Relaxed structures: In5NAs3Sb

Films of In5NAs3Sb with (11-20) faces were cut to different thicknesses. Each has the bulk's composition, and bare surfaces. Indices refer to the conventional cell of the ordered crystal (R3m). The in-plane lattice was held at the bulk's, and all atoms relaxed.

The (11-20) surface of In5NAs3Sb (R3m), 4.2 Å film, relaxed in r2SCAN:
20
Lattice="17.6436 -0.012 0 -1.0053 7.2432 0 0 0 15.0981" pbc="T T F"
Sb 10.006 5.031 5.872
As 6.839 1.774 6.132
As 14.312 0.973 6.244
As 2.711 5.966 6.158
In 9.117 2.655 7.149
In 12.431 5.883 7.091
In 4.985 6.765 7.225
In 16.635 1.511 7.368
N -0.27 3.487 7.432
In 1.763 3.927 7.501
In 2.266 0.305 7.597
In 16.132 5.132 7.73
N -0.773 7.109 7.666
In 5.488 3.144 7.873
In 8.614 6.276 7.949
In 12.934 2.261 8.007
As 3.213 2.344 8.94
As 13.81 4.594 8.854
As 6.336 5.395 8.966
Sb 10.508 1.409 9.226

The (11-20) surface of In5NAs3Sb (R3m), 4.2 Å film, relaxed in PBEsol:
20
Lattice="17.6231 0.0005 0 -0.9991 7.1981 0 0 0 15.0981" pbc="T T F"
Sb 10.013 4.994 5.879
As 6.84 1.767 6.128
As 14.301 0.958 6.225
As 2.712 5.944 6.151
In 12.418 5.846 7.118
In 9.101 2.648 7.176
In 4.979 6.732 7.24
In 16.608 1.518 7.366
N -0.269 3.473 7.421
In 1.762 3.912 7.496
In 2.261 0.313 7.602
In 16.108 5.117 7.732
N -0.769 7.072 7.677
In 5.478 3.133 7.858
In 8.602 6.247 7.923
In 12.917 2.247 7.98
As 3.212 2.345 8.947
As 13.802 4.557 8.873
As 6.341 5.366 8.97
Sb 10.512 1.395 9.22

The (11-20) surface of In5NAs3Sb (R3m), 6.3 Å film, relaxed in r2SCAN:
30
Lattice="17.6436 -0.012 0 -1.0053 7.2432 0 0 0 17.1962" pbc="T T F"
Sb 9.873 5.226 5.946
As 14.42 0.895 6.193
As 6.56 2.134 6.163
As 2.27 6.467 6.193
In 9.086 2.632 6.654
In 12.556 5.724 6.75
In 4.792 6.948 6.805
In 1.679 4.024 6.867
N -0.31 3.412 6.971
In 16.868 1.328 7.081
In 2.333 0.086 8.598
Sb 10.643 1.335 8.598
In 13.495 1.701 8.598
As 3.132 2.632 8.598
In 5.772 2.959 8.598
As 13.857 4.344 8.598
In 16.499 4.661 8.598
As 6.217 5.591 8.598
In 8.919 5.855 8.598
N -0.868 7.164 8.598
In 16.868 1.328 10.115
N -0.31 3.412 10.225
In 1.679 4.024 10.33
In 12.556 5.724 10.446
In 4.792 6.948 10.391
In 9.086 2.632 10.542
As 14.42 0.895 11.003
As 6.56 2.134 11.034
As 2.27 6.467 11.003
Sb 9.873 5.226 11.25

The (11-20) surface of In5NAs3Sb (R3m), 6.3 Å film, relaxed in PBEsol:
30
Lattice="17.6231 0.0005 0 -0.9991 7.1981 0 0 0 17.1962" pbc="T T F"
Sb 9.862 5.208 5.961
As 14.402 0.903 6.19
As 6.564 2.137 6.165
As 2.268 6.446 6.195
In 9.086 2.622 6.687
In 12.535 5.701 6.775
In 4.784 6.918 6.826
In 1.678 4.009 6.886
N -0.315 3.404 6.962
In 16.844 1.336 7.092
In 2.328 0.076 8.598
Sb 10.651 1.304 8.598
In 13.496 1.677 8.598
As 3.137 2.612 8.598
In 5.779 2.925 8.598
As 13.847 4.315 8.598
In 16.487 4.663 8.598
As 6.212 5.552 8.598
In 8.908 5.789 8.598
N -0.867 7.1 8.598
In 16.844 1.336 10.104
N -0.315 3.404 10.234
In 1.678 4.009 10.31
In 12.535 5.701 10.421
In 4.784 6.918 10.37
In 9.086 2.622 10.509
As 14.402 0.903 11.006
As 6.564 2.137 11.031
As 2.268 6.446 11.001
Sb 9.862 5.208 11.235

The (11-20) surface of In5NAs3Sb (R3m), 8.4 Å film, relaxed in r2SCAN:
40
Lattice="17.6436 -0.012 0 -1.0053 7.2432 0 0 0 19.2943" pbc="T T F"
Sb 9.981 5.195 5.714
As 6.494 2.128 6.092
As 2.246 6.408 6.138
As 14.448 0.943 6.183
In 8.998 2.73 6.66
In 12.554 5.799 6.821
In 4.723 6.973 6.879
In 1.701 4.037 7.066
N -0.272 3.392 7.292
In 16.77 1.337 7.375
In 8.854 5.988 8.205
In 13.295 1.859 8.391
In 2.292 0.116 8.458
In 5.707 3.025 8.463
Sb 10.491 1.433 8.629
As 6.229 5.622 8.561
As 3.09 2.623 8.73
As 13.836 4.437 8.659
In 16.498 4.728 8.691
N -0.879 7.166 8.697
As 14.339 0.816 10.636
In 17.001 1.106 10.603
N -0.376 3.544 10.598
As 2.588 6.245 10.564
As 6.732 2.001 10.733
Sb 9.988 5.055 10.665
In 1.789 3.737 10.837
In 5.205 6.647 10.831
In 12.792 5.481 10.903
In 9.357 2.366 11.089
In 16.268 4.959 11.919
N -0.775 7.014 12.002
In 2.203 0.416 12.228
In 5.226 3.351 12.415
In 13.056 2.177 12.473
In 8.495 6.352 12.634
As 13.946 4.564 13.111
As 2.749 2.786 13.156
As 5.991 5.75 13.202
Sb 10.484 1.574 13.581

The (11-20) surface of In5NAs3Sb (R3m), 8.4 Å film, relaxed in PBEsol:
40
Lattice="17.6231 0.0005 0 -0.9991 7.1981 0 0 0 19.2943" pbc="T T F"
Sb 9.988 5.163 5.72
As 6.493 2.126 6.099
As 2.251 6.376 6.142
As 14.425 0.953 6.186
In 8.988 2.727 6.705
In 12.536 5.777 6.855
In 4.715 6.941 6.913
In 1.707 4.021 7.103
N -0.271 3.378 7.297
In 16.736 1.343 7.397
In 8.848 5.951 8.186
In 13.272 1.846 8.394
In 2.284 0.114 8.453
In 5.71 3.003 8.467
As 6.235 5.589 8.57
Sb 10.48 1.425 8.661
As 13.826 4.412 8.673
In 16.484 4.724 8.699
N -0.876 7.109 8.699
As 3.098 2.604 8.754
As 2.598 6.203 10.54
As 14.326 0.813 10.622
In 16.984 1.125 10.596
N -0.376 3.51 10.596
Sb 9.98 5.024 10.633
As 6.734 1.99 10.725
In 1.784 3.713 10.842
In 5.21 6.602 10.827
In 12.773 5.445 10.9
In 9.348 2.352 11.108
In 16.237 4.942 11.898
N -0.771 6.977 11.998
In 2.206 0.422 12.191
In 13.035 2.178 12.44
In 5.215 3.342 12.382
In 8.488 6.326 12.589
As 13.925 4.552 13.108
As 2.75 2.777 13.153
As 5.994 5.725 13.196
Sb 10.488 1.564 13.575
